Relaxed structures: SbVSe4

Films of SbVSe4 with (110) faces were cut to different thicknesses. Each has the bulk's composition, and bare surfaces. Indices refer to the conventional cell of the ordered crystal (Imma). The in-plane lattice was held at the bulk's, and all atoms relaxed.

The (110) surface of SbVSe4 (Imma), 5.2 Å film, relaxed in PBEsol (VASP):
12
Lattice="7.5305 0.0013 0 -0.3117 7.5241 0 0 0 15.8983" pbc="T T F"
Se 4.297 0.629 6.443
Se 4.201 3.759 6.388
Se 0.171 0.768 6.555
Sb 5.762 5.856 6.81
Se 0.135 3.989 6.929
V 5.945 2.457 7.171
V 4.015 0.445 8.727
Se 2.243 6.186 8.969
Sb 0.612 0.487 9.089
Se 5.463 6.284 9.343
Se 2.642 2.134 9.511
Se 5.773 2.167 9.455

The (110) surface of SbVSe4 (Imma), 7.7 Å film, relaxed in PBEsol (VASP):
18
Lattice="7.5305 0.0013 0 -0.3117 7.5241 0 0 0 18.4757" pbc="T T F"
Se 0.093 0.847 6.48
Se 4.171 3.826 6.562
Se 0.083 4.033 6.593
Sb 5.814 5.946 6.741
Se 4.274 0.672 6.822
V 5.954 2.452 7.186
Se 2.287 6.238 8.957
Sb 0.539 0.562 9.238
V 4.304 0.563 9.238
Se 2.6 2.428 9.155
Se 5.697 6.222 9.321
Se 6.011 2.412 9.519
V 2.343 6.198 11.29
Se 4.335 0.454 11.653
Sb 2.483 2.703 11.735
Se 0.684 4.615 11.883
Se 4.127 4.824 11.914
Se 0.986 0.277 11.995

The (110) surface of SbVSe4 (Imma), 10.3 Å film, relaxed in PBEsol (VASP):
24
Lattice="7.5305 0.0013 0 -0.3117 7.5241 0 0 0 21.0531" pbc="T T F"
Se 0.182 0.852 6.443
Se 4.21 3.862 6.624
Se 0.105 4.004 6.557
Se 4.361 0.641 6.845
Sb 5.868 5.969 6.777
V 5.972 2.439 7.191
Sb 0.631 0.624 9.139
Se 2.712 2.429 9.143
Se 2.353 6.294 9.242
V 4.252 0.612 9.338
Se 5.789 6.308 9.366
Se 6.082 2.44 9.501
Se 0.656 4.632 11.552
Se 4.31 4.766 11.687
V 2.407 6.537 11.716
Se 4.492 0.675 11.811
Se 0.838 0.476 11.91
Sb 2.556 2.63 11.914
V 0.653 4.743 13.862
Se 2.382 6.427 14.208
Sb 4.651 4.701 14.276
Se 6.688 6.445 14.429
Se 6.687 3.017 14.496
Se 2.309 3.069 14.61
